Relaxed structures: In7As4Sb3

In In7As4Sb3, one Sb atom in 6 (site 1 of 2) was replaced by Si, Ge or Sn. All runs used one cell of 28 atoms, in which the atoms and the lattice relaxed.

In7As4Sb3 (P1), relaxed in PBEsol:
28
Lattice="6.9986 -3.1428 -0.0209 5.5696 3.1427 9.8026 -6.9962 -9.4229 0.0179" pbc="T T T"
Sb 0.001 -11.668 -0.003
Sb 0 -5.385 -0.002
In -2.178 -10.053 0.756
In -2.179 -3.77 0.757
As 2.798 -8.524 1.325
As 2.797 -2.242 1.327
In 0.698 -7.105 2.1
In 0.697 -0.822 2.101
As -1.417 -8.527 2.791
As 5.58 -5.387 2.771
In 3.562 -3.781 3.338
In -3.436 -6.922 3.357
Sb 1.408 -5.377 4.197
Sb 8.406 -2.237 4.177
In -0.711 -3.683 4.91
In 6.286 -0.543 4.891
Sb 4.162 -8.518 5.602
Sb 4.161 -2.235 5.603
In 2.013 -6.923 6.461
In 2.012 -0.64 6.463
As 6.986 -5.387 7.009
As 6.985 0.896 7.01
In -2.122 -7.104 7.718
In 4.876 -3.964 7.699
As 2.772 -5.382 8.473
As 9.769 -2.242 8.454
In 7.754 -0.628 9.044
In 0.757 -3.769 9.063

Si substituting for Sb (site 1 of 2) in In7As4Sb3 (P1), 1 in 6, relaxed in r2SCAN:
28
Lattice="6.9947 -3.1257 -0.0079 5.5858 3.1284 9.7662 -7.0078 -9.4064 0.0212" pbc="T T T"
Sb -0.014 -11.628 0.017
In -2.204 -10 0.75
In -2.182 -3.738 0.76
As 2.8 -8.5 1.333
As 2.821 -2.246 1.357
In 0.68 -7.104 2.105
In 0.712 -0.823 2.108
As -1.416 -8.544 2.829
As 5.564 -5.334 2.795
In -3.453 -6.931 3.352
In 3.613 -3.652 3.489
Sb 1.434 -5.34 4.173
Sb 8.396 -2.229 4.212
In -0.7 -3.668 4.902
In 6.135 -0.672 4.952
Sb 4.168 -8.499 5.6
Si 4.175 -2.229 5.586
In 1.992 -6.916 6.435
In 2.163 -0.777 6.371
As 6.992 -5.316 6.987
As 6.994 0.858 6.983
In 4.828 -3.836 7.511
In -2.119 -7.118 7.703
As 2.798 -5.34 8.413
As 9.774 -2.269 8.397
In 0.751 -3.756 9.004
In 7.761 -0.65 9.032
Sb 5.563 -2.263 9.755

Si substituting for Sb (site 1 of 2) in In7As4Sb3 (P1), 1 in 6, relaxed in PBEsol:
28
Lattice="6.9712 -3.1179 -0.0107 5.5569 3.107 9.7121 -6.9809 -9.3755 0.0372" pbc="T T T"
Sb -0.011 -11.59 0.034
In -2.198 -9.97 0.757
In -2.173 -3.728 0.76
As 2.793 -8.475 1.332
As 2.81 -2.241 1.353
In 0.677 -7.088 2.099
In 0.708 -0.825 2.1
As -1.408 -8.52 2.831
As 5.543 -5.321 2.785
In -3.443 -6.913 3.343
In 3.601 -3.645 3.469
Sb 1.43 -5.323 4.155
Sb 8.364 -2.222 4.192
In -0.702 -3.664 4.883
In 6.106 -0.678 4.922
Sb 4.152 -8.479 5.584
Si 4.153 -2.227 5.563
In 2.146 -0.781 6.339
In 1.979 -6.9 6.405
As 6.965 0.847 6.943
As 6.962 -5.306 6.955
In 4.804 -3.838 7.473
In -2.117 -7.108 7.676
As 2.786 -5.331 8.377
As 9.733 -2.272 8.351
In 0.74 -3.758 8.961
In 7.726 -0.661 8.981
Sb 5.536 -2.268 9.707

Ge substituting for Sb (site 1 of 2) in In7As4Sb3 (P1), 1 in 6, relaxed in r2SCAN:
28
Lattice="6.9886 -3.1245 -0.0048 5.5907 3.1393 9.8039 -7.0091 -9.4193 0.0122" pbc="T T T"
Sb -0.02 -11.643 0.013
In -2.208 -10.017 0.753
In -2.18 -3.747 0.76
As 2.79 -8.506 1.332
As 2.812 -2.249 1.354
In 0.677 -7.099 2.109
In 0.71 -0.823 2.116
As -1.422 -8.546 2.823
As 5.561 -5.347 2.802
In -3.457 -6.93 3.356
In 3.603 -3.668 3.473
Sb 1.429 -5.353 4.191
Sb 8.393 -2.232 4.227
In -0.697 -3.67 4.916
In 6.152 -0.634 4.963
Sb 4.165 -8.506 5.612
Ge 4.178 -2.233 5.596
In 2.148 -0.745 6.415
In 2 -6.912 6.461
As 6.993 -5.325 7.01
As 6.999 0.873 7.01
In 4.827 -3.849 7.561
In -2.114 -7.112 7.725
As 9.777 -2.254 8.441
As 2.795 -5.35 8.451
In 0.754 -3.755 9.039
In 7.759 -0.635 9.063
Sb 5.567 -2.259 9.787

Ge substituting for Sb (site 1 of 2) in In7As4Sb3 (P1), 1 in 6, relaxed in PBEsol:
28
Lattice="6.9671 -3.1226 -0.0162 5.5486 3.1176 9.7411 -6.9767 -9.3894 0.0351" pbc="T T T"
Sb -0.012 -11.611 0.027
In -2.194 -9.993 0.762
In -2.17 -3.736 0.761
As 2.788 -8.486 1.326
As 2.802 -2.246 1.35
In 0.68 -7.09 2.098
In 0.706 -0.824 2.105
As -1.411 -8.523 2.823
As 5.543 -5.338 2.785
In -3.441 -6.913 3.349
In 3.59 -3.671 3.449
Sb 1.421 -5.338 4.171
Sb 8.36 -2.228 4.192
In -0.704 -3.668 4.896
In 6.121 -0.647 4.92
Sb 4.144 -8.49 5.589
Ge 4.149 -2.231 5.573
In 1.982 -6.905 6.426
In 2.12 -0.75 6.376
As 6.955 -5.321 6.97
As 6.959 0.858 6.96
In 4.796 -3.862 7.518
In -2.116 -7.104 7.696
As 2.772 -5.345 8.411
As 9.727 -2.261 8.381
In 0.735 -3.759 8.992
In 7.716 -0.651 9
Sb 5.531 -2.262 9.73

Sn substituting for Sb (site 1 of 2) in In7As4Sb3 (P1), 1 in 6, relaxed in r2SCAN:
28
Lattice="7.0111 -3.1392 -0.0066 5.6098 3.1617 9.867 -7.0349 -9.4705 0.0083" pbc="T T T"
Sb -0.023 -11.714 0.015
In -2.179 -3.791 0.749
In -2.22 -10.106 0.778
As 2.798 -8.55 1.336
As 2.794 -2.267 1.339
In 0.69 -7.118 2.107
In 0.704 -0.829 2.132
As -1.424 -8.558 2.796
As 5.59 -5.41 2.795
In -3.465 -6.957 3.372
In 3.584 -3.771 3.385
Sb 1.419 -5.403 4.221
Sb 8.422 -2.233 4.241
In -0.698 -3.695 4.942
In 6.249 -0.521 4.947
Sb 4.177 -8.546 5.64
Sn 4.187 -2.245 5.621
In 2.031 -6.929 6.509
In 2.053 -0.65 6.518
As 0.004 -8.548 7.055
As 7.013 -5.383 7.068
In 4.846 -3.952 7.708
In -2.118 -7.13 7.767
As 2.787 -5.412 8.55
As 9.811 -2.224 8.525
In 0.761 -3.784 9.117
In 7.776 -0.606 9.095
Sb 5.606 -2.259 9.843

Sn substituting for Sb (site 1 of 2) in In7As4Sb3 (P1), 1 in 6, relaxed in PBEsol:
28
Lattice="6.985 -3.1351 -0.0156 5.5686 3.1406 9.8106 -6.9995 -9.4377 0.0271" pbc="T T T"
Sb -0.013 -11.68 0.028
In -2.169 -3.779 0.75
In -2.203 -10.081 0.787
As 2.792 -8.526 1.33
As 2.783 -2.264 1.338
In 0.693 -7.1 2.095
In 0.702 -0.827 2.127
As -1.414 -8.528 2.792
As 5.572 -5.401 2.78
In -3.45 -6.934 3.365
In 3.573 -3.775 3.361
Sb 1.411 -5.385 4.204
Sb 8.385 -2.227 4.212
In -0.703 -3.688 4.926
In 6.217 -0.531 4.903
Sb 4.155 -8.527 5.618
Sn 4.155 -2.241 5.599
In 2.015 -6.919 6.479
In 2.029 -0.651 6.487
As -0.005 -8.532 7.027
As 6.975 -5.375 7.032
In -2.118 -7.116 7.74
In 4.813 -3.964 7.667
As 2.764 -5.406 8.514
As 9.759 -2.228 8.474
In 7.731 -0.618 9.038
In 0.743 -3.783 9.075
Sb 5.569 -2.26 9.787
